Orthorhombic RbLiI2 from first principles

RbLiI2 was modelled from CsLiI2 (Immm) by replacing Cs by Rb.

Method
Our DFT code relaxed the cell in r2SCAN, with our DFT code's soft PAW datasets, plane waves to 500 eV, Gaussian smearing of 0.02 eV. That geometry also served for AM05 (ABINIT). A copy was also relaxed with PBEsol (our DFT code) and the machine-learned potential PET-OMat-S.

Computing times, on virtual CPUs of a shared AMD EPYC server
Method | k-points | One run
r2SCAN (our DFT code) | 5×5×5 | 65 s on 1 CPU
PBEsol (our DFT code) | 5×5×5 | 45 s on 1 CPU
AM05 (ABINIT) | 5×5×5 | not given
r2SCAN+D3(BJ)-ATM (our DFT code) | 5×5×5 | 68 s on 1 CPU
HSE06 (Quantum ESPRESSO) | 3×3×3 | not given
PET-OMat-S | n/a | under 1 s on 1 CPU
One run is the wall time to compute the 8-atom cell from scratch, at fixed geometry with those k-points, plus any analysis of its bands, orbitals and charges, which differs between methods.

Spin-orbit coupling is left out of the properties listed below, though the crystal holds I. The formation energy's elemental references include the I2 molecule.

Structure
The crystal is orthorhombic (Immm). Its primitive cell in extended XYZ format, in Å:
8
Lattice="-4.67 0 0 0 8.2359 0 2.335 -4.1179 -8.3351" pbc="T T T"
Li -2.335 4.118 -6.602
Li 0 0 -1.734
I 0 2.132 0
I 0 6.104 0
I 0 4.118 -5.052
I -2.335 0 -3.283
Rb -2.335 4.118 -2.219
Rb 0 0 -6.116

Rb has 6 I at 3.67 to 3.78 Å; Li has 4 I at 2.75 to 2.80 Å.

Properties
Band gap (eV): r2SCAN gives 4.36, PBEsol gives 3.62, AM05 gives 3.76
Formation energy (eV/atom): r2SCAN gives −1.672, PBEsol gives −1.503, PET-OMat-S gives −1.464
Volume per atom (Å³): r2SCAN gives 40.07, PBEsol gives 38.35, PET-OMat-S gives 41.26
Harmonic-mean electron mass (m_e): r2SCAN gives 0.346, PBEsol gives 0.322
Harmonic-mean hole mass (m_e): PBEsol gives 0.87
Mean electronic permittivity: r2SCAN gives 2.91, PBEsol gives 3.19

In r2SCAN the gap is nearly direct; the valence edge is mainly I p; the conduction edge is mainly Rb s and I s. AK13 in the program VASP disagrees on the harmonic-mean electron mass, giving 0.688 m_e.

Stability
At 0 K, r2SCAN finds a vibration that is very soft or unstable.